Computed properties of TaNbTiSnS8 (P-1)

This crystal was modelled from NbSnS4 (C2/m; itself made from SnS2 by substitution) by replacing 50% of the Sn by Ti in an ordered pattern, then replacing 50% of the Nb by Ta in an ordered pattern.

r2SCAN+D3(BJ): meta-GGA DFT (our DFT code), gave the structure
HSE06+D3(BJ): hybrid DFT (our DFT code), relaxed for itself
rVV10: plane-wave DFT (our DFT code), relaxed for itself

Computing times, on virtual CPUs of a shared AMD EPYC server
Method | k-points | One run
r2SCAN+D3(BJ) (our DFT code) | 5×5×5 | 1.7 min on 1 CPU
rVV10 (our DFT code) | 5×5×5 | 57 s on 1 CPU
r2SCAN+rVV10 (VASP) | 5×5×5 | not given
MN15-L (VASP) | 5×5×5 | not given
HSE12s+SOC (our DFT code) | 5×5×5 | 7.1 min on 16 CPUs
HSE06+D3(BJ) (our DFT code) | 5×5×5 | 2.1 min on 4 CPUs
One run is the wall time to compute the 12-atom cell from scratch, at fixed geometry with those k-points, plus any analysis of its bands, orbitals and charges, which differs between methods.

The formation energy's elemental references include the S8 molecule. HSE06+D3(BJ) (our DFT code): In tests on layered crystals, this functional made a layer's own lattice about 1% too small, and put the layers about 3% too close. HSE06+D3(BJ) tends to make a metal's bands too wide and its moments too large, so a GGA is often nearer to measurement. The density of states is a broadened average over interpolated bands, and can be 20% or more from the value at the Fermi level itself. The k-mesh alone can make changes of about 3% in the density of states, so its trend here is hardly resolved.

data_TaNbTiSnS8
_symmetry_space_group_name_H-M 'P-1'
_symmetry_Int_Tables_number 2
_cell_length_a 6.754
_cell_length_b 6.768
_cell_length_c 7.031
_cell_angle_alpha 104.92
_cell_angle_beta 105.27
_cell_angle_gamma 116.64
loop_
_atom_site_label
_atom_site_fract_x
_atom_site_fract_y
_atom_site_fract_z
S1 0.0502 0.2952 0.3247
S2 0.0531 0.2993 0.851
S3 0.4705 0.2197 0.6744
S4 0.4557 0.2078 0.1641
Ta1 0.5 0.5 0
Nb1 0.5 0.5 0.5
Ti1 0 0 0
Sn1 0 0 0.5

At 0 K, r2SCAN+D3(BJ) finds no imaginary vibration at the zone centre, though rVV10 finds it unstable, with imaginary vibration at the zone centre (down to 42i cm⁻¹).

Method | Formation energy (eV/atom) | Volume per atom (Å³) | Bulk modulus (GPa) | Density of states within 0.4 eV of E_F (states/eV per atom)
r2SCAN+D3(BJ) | −1.119 | 20.79 | n/a | 0.42
HSE06+D3(BJ) | −1.084 | 19.42 | n/a | 0.34
rVV10 | −1.014 | 21.49 | 37 | 0.42

It has no band gap in r2SCAN+D3(BJ). It has none in HSE12s+SOC or HSE06+D3(BJ) either.